CoPtNi2Si4 (P21/m)

The starting structure is that of NiSi (Pnma), with 1/4 of the Ni replaced by Co and 1/4 of the Ni replaced by Pt in one ordered arrangement.

How was it computed?
We optimised the atoms and lattice with plane-wave PBE in VASP, keeping the symmetry. For comparison we relaxed it with the machine-learned potential SevenNet-0.

Computing times, on virtual CPUs of a shared server
Method | k-points | One run
PBE (VASP) | 6×9×3 | 3.8 min on 4 CPUs
revTPSS (VASP) | 6×9×3 | 6.6 min on 12 CPUs
SevenNet-0 | n/a | under 1 s on 1 CPU
One run is the wall time to compute the 16-atom cell from scratch, at fixed geometry with those k-points, plus any analysis of its bands, orbitals and charges, which differs between methods.

The density of states is a broadened average over interpolated bands, and can be 20% or more from the value at the Fermi level itself. The properties listed below are for a state with no moment on Co or Ni. The k-mesh alone can make changes of about 3% in the density of states, so its trend here is hardly resolved.

Where are the atoms?
The crystal is monoclinic (P21/m). Its primitive cell in extended XYZ format, in Å:
16
Lattice="5.2415 0 0 0 3.3811 0 -0.0399 0 11.6582" pbc="T T T"
Si 4.22 2.536 3.585
Si 0.862 0.845 2.603
Si 1.716 2.536 5.379
Si 3.672 0.845 0.456
Si 4.339 2.536 9.055
Si 0.982 0.845 8.073
Si 1.53 2.536 11.202
Si 3.486 0.845 6.28
Co 2.615 0.845 4.094
Co 2.587 2.536 7.564
Ni 0.015 0.845 4.778
Ni 5.202 2.536 1.173
Ni -0.001 0.845 10.485
Ni 5.187 2.536 6.88
Pt 2.581 2.536 1.826
Pt 2.62 0.845 9.832

What does the calculation predict?
Property | Method and value
Formation energy (eV/atom) | PBE gives −0.561, SevenNet-0 gives −0.571
Volume per atom (Å³) | PBE gives 12.91, SevenNet-0 gives 12.84
Bulk modulus (GPa) | SevenNet-0 gives 171
Density of states within 0.4 eV of E_F (states/eV per atom) | PBE gives 0.31

It has no band gap in PBE. The tight-binding model GFN1-xTB disagrees on the volume per atom, giving 13.97 Å³.

What is known of its stability?
At 0 K, SevenNet-0 finds no imaginary vibration in a supercell of 64 atoms.